Ge3Pb5 (R3m)

Ge3Pb5 was built from Ge3Si5 (R3m; itself made from Si by substitution) by replacing Si by Pb.

How was it computed?
Structure relaxed by r2SCAN in our DFT code. Relaxed separately: the hybrid HSE06 (our DFT code), PBEsol (our DFT code) and LDA (VASP).

Computing times, on virtual CPUs of a shared AMD EPYC server
Method | k-points | One run
r2SCAN (our DFT code) | 9×9×9 | 2 min on 2 CPUs
PBEsol (our DFT code) | 9×9×9 | 2.1 min on 1 CPU
LDA (VASP) | 9×9×9 | not given
r2SCAN+rVV10 (VASP) | 9×9×9 | not given
mTASK (VASP) | 9×9×9 | not given
HISS+SOC (our DFT code) | 5×5×5 | 3.7 min on 16 CPUs
HSE06 (our DFT code) | 9×9×9 | 2.5 min on 16 CPUs
One run is the wall time to compute the 8-atom cell from scratch, at fixed geometry with those k-points, plus any analysis of its bands, orbitals and charges, which differs between methods.

A machine-learned potential finds that this structure, once disturbed, distorts and gains at least 84 meV per atom. HSE06 tends to make a metal's bands too wide and its moments too large, so a GGA is often nearer to measurement. The density of states is a broadened average over interpolated bands, and can be 20% or more from the value at the Fermi level itself.

What does the calculation predict?
Method | Formation energy (eV/atom) | Volume per atom (Å³) | Density of states at E_F (states/eV per atom) | Highest phonon at Γ (cm⁻¹)
r2SCAN | 0.266 | 34.33 | 0.21 | 193
HSE06 | 0.312 | 34.21 | 0.18 | n/a
PBEsol | 0.334 | 33.80 | 0.24 | 194
LDA | 0.329 | 33.05 | 0.23 | n/a

It has no band gap in r2SCAN, and the states at the Fermi level are mainly Pb p and Ge p. It has none in HSE06 either. The machine-learned potential MACE-MPA-0 has no result, as its cell changes shape by over a third as it relaxes.

What is known of its stability?
At 0 K, r2SCAN finds no imaginary vibration at the zone centre. In r2SCAN it is unstable against its elements.

Where are the atoms?
The crystal is trigonal (R3m). Its primitive cell in fractional coordinates:
a, b, c = 4.533, 4.533, 15.657 Å; α, β, γ = 98.32°, 98.32°, 60°
Pb 0.622 0.622 0.866
Pb 0.1811 0.1811 0.5434
Pb 0.877 0.877 0.6309
Pb 0.6871 0.6871 0.0612
Pb 0.3829 0.3829 0.1488
Ge 0.9358 0.9358 0.8073
Ge 0.4424 0.4424 0.3272
Ge 0.1217 0.1217 0.3651